Relaxed structures: CuCNS

The amount of Se in CuCNS was varied, by putting it in place of one C atom in cells of 32 and 16 atoms. In each cell the atoms and the lattice relaxed.

Se substituting for C in CuCNS (R3m), 12.5% Se, relaxed in r2SCAN (VASP):
32
Lattice="3.8586 6.5936 -0.102 -3.781 6.5489 0 -0.1721 -4.4653 10.9879" pbc="T T T"
Cu -3.681 6.606 0.004
S 0.112 4.43 0.41
S -1.766 7.712 0.72
S 2.063 7.756 0.676
S 0.187 11.006 0.676
C 1.976 7.737 2.329
C 0.127 10.94 2.329
C -1.841 7.668 2.372
Se 0.585 4.703 2.584
N -0.6 4.019 3.538
N -1.91 7.629 3.54
N 1.876 7.669 3.493
N 0.018 10.888 3.493
Cu 1.795 1.036 5.427
Cu -0.375 4.149 5.375
Cu 3.628 4.311 5.374
Cu 1.767 7.535 5.374
S 1.681 5.336 6.102
S -0.156 2.029 6.204
S -2.102 5.399 6.204
S -0.091 8.679 6.175
C 1.715 5.356 7.759
C -0.066 8.693 7.833
C -0.107 2.17 7.852
C -1.955 5.37 7.852
N 1.721 5.36 8.929
N -0.079 2.292 9.014
N -1.835 5.334 9.014
N -0.046 8.705 9.002
Cu -1.945 -1.123 10.922
Cu -0.002 2.169 10.902
Cu -1.903 5.463 10.902

Se substituting for C in CuCNS (R3m), 12.5% Se, relaxed in PBEsol (GPAW):
32
Lattice="3.8274 6.5475 -0.0792 -3.7566 6.5066 0 -0.1363 -4.4165 10.957" pbc="T T T"
Cu -3.679 6.551 0.009
S 0.06 4.372 0.401
S -1.782 7.647 0.709
S 2.014 7.674 0.677
S 0.14 10.92 0.677
C 1.945 7.669 2.342
C 0.101 10.863 2.342
C -1.833 7.617 2.373
Se 0.598 4.683 2.561
N -1.879 7.591 3.546
N 1.868 7.618 3.512
N 0.018 10.822 3.512
N -0.561 4.014 3.57
Cu 1.81 1.045 5.429
Cu -0.215 4.213 5.395
Cu 3.66 4.301 5.392
Cu 1.798 7.526 5.392
S 1.73 5.336 6.096
S -0.116 2.056 6.175
S -2.034 5.378 6.175
S -0.062 8.639 6.164
C -0.078 2.168 7.835
C 1.729 5.336 7.766
C -1.918 5.355 7.835
C -0.043 8.651 7.831
N 1.712 5.326 8.938
N -0.06 2.274 9.002
N -1.817 5.318 9.002
N -0.028 8.659 9.004
Cu -1.962 -1.133 10.906
Cu -0.003 2.158 10.888
Cu -1.889 5.425 10.888

Se substituting for C in CuCNS (R3m), 12.5% Se, relaxed in HSE06 (VASP):
32
Lattice="3.9394 6.7599 -0.0836 -3.8845 6.7282 0 -0.1409 -4.5668 11.0235" pbc="T T T"
Cu -3.81 6.771 0.015
S 0.063 4.522 0.458
S -1.85 7.903 0.716
S 2.059 7.926 0.689
S 0.125 11.277 0.689
C 1.998 7.908 2.344
C 0.078 11.232 2.344
C -1.905 7.871 2.369
Se 0.588 4.825 2.575
N -1.95 7.845 3.531
N 1.927 7.857 3.503
N -0.001 11.196 3.503
N -0.538 4.175 3.58
Cu 3.759 4.441 5.432
Cu 1.842 7.763 5.432
Cu 1.87 1.079 5.462
Cu -0.304 4.31 5.454
S -0.117 2.12 6.223
S 1.778 5.512 6.16
S -2.107 5.566 6.223
S -0.072 8.929 6.204
C 1.793 5.521 7.817
C -0.085 2.223 7.874
C -2.002 5.542 7.874
C -0.061 8.935 7.862
N -0.069 2.312 9.03
N -1.916 5.512 9.03
N 1.79 5.519 8.978
N -0.053 8.94 9.023
Cu -2.009 -1.16 11.001
Cu 0.001 2.195 10.956
Cu -1.983 5.631 10.956

Se substituting for C in CuCNS (R3m), 25% Se, relaxed in r2SCAN (VASP):
16
Lattice="0 -4.6659 -5.6626 3.7731 2.058 -5.4418 3.7731 -2.058 5.4418" pbc="T T T"
Cu 5.64 -1.294 -5.567
S 1.945 -3.534 -4.833
S 5.578 -3.534 -4.833
S 3.762 -0.095 -4.779
C 1.878 -3.556 -3.179
C 5.645 -3.556 -3.179
C 3.762 -0.029 -3.124
N 1.788 -3.513 -2.014
N 5.735 -3.513 -2.014
N 3.762 0.054 -1.955
Cu 3.762 -6.417 -0.228
Cu 5.657 -3.352 -0.125
Cu 3.762 -0.074 -0.047
S 3.762 -2.25 0.443
Se 3.762 -2.83 2.619
N 3.762 -1.482 3.601

Se substituting for C in CuCNS (R3m), 25% Se, relaxed in PBEsol (GPAW):
16
Lattice="0 -4.5493 -5.5941 3.7459 2.1066 -5.4584 3.7459 -2.1066 5.4584" pbc="T T T"
S 1.896 -3.417 -4.8
S 5.573 -3.417 -4.8
S 3.735 -0.052 -4.775
C 1.864 -3.447 -3.136
C 5.605 -3.447 -3.136
C 3.735 0.017 -3.108
N 1.789 -3.434 -1.965
N 5.68 -3.434 -1.965
N 3.735 0.093 -1.936
Cu 3.735 -6.565 -0.117
Cu 1.871 -3.329 -0.075
Cu 5.598 -3.329 -0.075
Cu 3.735 0.005 -0.035
S 3.735 -2.17 0.449
Se 3.735 -2.852 2.598
N 3.735 -1.557 3.662
